Relaxed structures: PtAuCuIn

In PtAuCuIn, one Pt atom in 8 was replaced by Mn or Fe. All runs used one cell of 32 atoms, in which the atoms and the lattice relaxed.

PtAuCuIn (I-4m2), relaxed in PBEsol:
{"group": "I-4m2", "cell": {"a": 3.98, "c": 7.959}, "sites": [["Au", "2b", 0, 0, 0.5], ["Cu", "2c", 0, 0.5, 0.25], ["In", "2d", 0, 0.5, 0.75], ["Pt", "2a", 0, 0, 0]]}

PtAuCuIn (I-4m2), relaxed in HSE06:
{"group": "I-4m2", "cell": {"a": 4.02, "c": 7.99}, "sites": [["Au", "2b", 0, 0, 0.5], ["Cu", "2c", 0, 0.5, 0.25], ["In", "2d", 0, 0.5, 0.75], ["Pt", "2a", 0, 0, 0]]}

Mn substituting for Pt in PtAuCuIn (I-4m2), 1 in 8, spin-polarized, relaxed in r2SCAN:
{"group": "P-4m2", "cell": {"a": 8.044, "c": 7.964}, "sites": [["Au", "1c", 0.5, 0.5, 0.5], ["Au", "1d", 0, 0, 0.5], ["Au", "2g", 0, 0.5, 0.5075], ["Au", "4h", 0.242, 0.242, 0], ["Cu", "4j", 0, 0.2449, 0.7467], ["Cu", "4k", 0.2534, 0.5, 0.2453], ["In", "4j", 0, 0.2572, 0.2573], ["In", "4k", 0.2515, 0.5, 0.7548], ["Mn", "1a", 0, 0, 0], ["Pt", "1b", 0.5, 0.5, 0], ["Pt", "2g", 0, 0.5, 0.9984], ["Pt", "4i", 0.2528, 0.2528, 0.5]]}

Mn substituting for Pt in PtAuCuIn (I-4m2), 1 in 8, spin-polarized, relaxed in PBEsol:
{"group": "P-4m2", "cell": {"a": 7.965, "c": 7.943}, "sites": [["Au", "1c", 0.5, 0.5, 0.5], ["Au", "1d", 0, 0, 0.5], ["Au", "2g", 0, 0.5, 0.504], ["Au", "4h", 0.2431, 0.2431, 0], ["Cu", "4j", 0, 0.2457, 0.7491], ["Cu", "4k", 0.2521, 0.5, 0.2462], ["In", "4j", 0, 0.2536, 0.2543], ["In", "4k", 0.2508, 0.5, 0.7535], ["Mn", "1a", 0, 0, 0], ["Pt", "1b", 0.5, 0.5, 0], ["Pt", "2g", 0, 0.5, 0.9987], ["Pt", "4i", 0.2519, 0.2519, 0.5]]}

Mn substituting for Pt in PtAuCuIn (I-4m2), 1 in 8, spin-polarized, relaxed in HSE06:
{"group": "P-4m2", "cell": {"a": 8.06, "c": 8.011}, "sites": [["Au", "1c", 0.5, 0.5, 0.5], ["Au", "1d", 0, 0, 0.5], ["Au", "2g", 0, 0.5, 0.509], ["Au", "4h", 0.2432, 0.2432, 0], ["Cu", "4j", 0, 0.2458, 0.7456], ["Cu", "4k", 0.2539, 0.5, 0.2461], ["In", "4j", 0, 0.2597, 0.259], ["In", "4k", 0.2516, 0.5, 0.7548], ["Mn", "1a", 0, 0, 0], ["Pt", "1b", 0.5, 0.5, 0], ["Pt", "2g", 0, 0.5, 0.9987], ["Pt", "4i", 0.2528, 0.2528, 0.5]]}

Fe substituting for Pt in PtAuCuIn (I-4m2), 1 in 8, spin-polarized, relaxed in r2SCAN:
{"group": "P-4m2", "cell": {"a": 8.051, "c": 7.909}, "sites": [["Au", "1c", 0.5, 0.5, 0.5], ["Au", "1d", 0, 0, 0.5], ["Au", "2g", 0, 0.5, 0.5036], ["Au", "4h", 0.2432, 0.2432, 0], ["Cu", "4j", 0, 0.2449, 0.7504], ["Cu", "4k", 0.2519, 0.5, 0.2465], ["Fe", "1a", 0, 0, 0], ["In", "4j", 0, 0.2522, 0.2539], ["In", "4k", 0.251, 0.5, 0.7535], ["Pt", "1b", 0.5, 0.5, 0], ["Pt", "2g", 0, 0.5, 0.999], ["Pt", "4i", 0.2519, 0.2519, 0.5]]}

Fe substituting for Pt in PtAuCuIn (I-4m2), 1 in 8, spin-polarized, relaxed in PBEsol:
{"group": "P-4m2", "cell": {"a": 7.951, "c": 7.94}, "sites": [["Au", "1c", 0.5, 0.5, 0.5], ["Au", "1d", 0, 0, 0.5], ["Au", "2g", 0, 0.5, 0.5008], ["Au", "4h", 0.2434, 0.2434, 0], ["Cu", "4j", 0, 0.2466, 0.7509], ["Cu", "4k", 0.2509, 0.5, 0.2469], ["Fe", "1a", 0, 0, 0], ["In", "4j", 0, 0.2492, 0.252], ["In", "4k", 0.2504, 0.5, 0.7527], ["Pt", "1b", 0.5, 0.5, 0], ["Pt", "2g", 0, 0.5, 0.9996], ["Pt", "4i", 0.2511, 0.2511, 0.5]]}

Fe substituting for Pt in PtAuCuIn (I-4m2), 1 in 8, spin-polarized, relaxed in HSE06:
{"group": "P-4m2", "cell": {"a": 8.082, "c": 7.919}, "sites": [["Au", "1c", 0.5, 0.5, 0.5], ["Au", "1d", 0, 0, 0.5], ["Au", "2g", 0, 0.5, 0.5031], ["Au", "4h", 0.2463, 0.2463, 0], ["Cu", "4j", 0, 0.2459, 0.7501], ["Cu", "4k", 0.2516, 0.5, 0.2481], ["Fe", "1a", 0, 0, 0], ["In", "4j", 0, 0.2527, 0.2535], ["In", "4k", 0.251, 0.5, 0.7522], ["Pt", "1b", 0.5, 0.5, 0], ["Pt", "2g", 0, 0.5, 0.9987], ["Pt", "4i", 0.2516, 0.2516, 0.5]]}
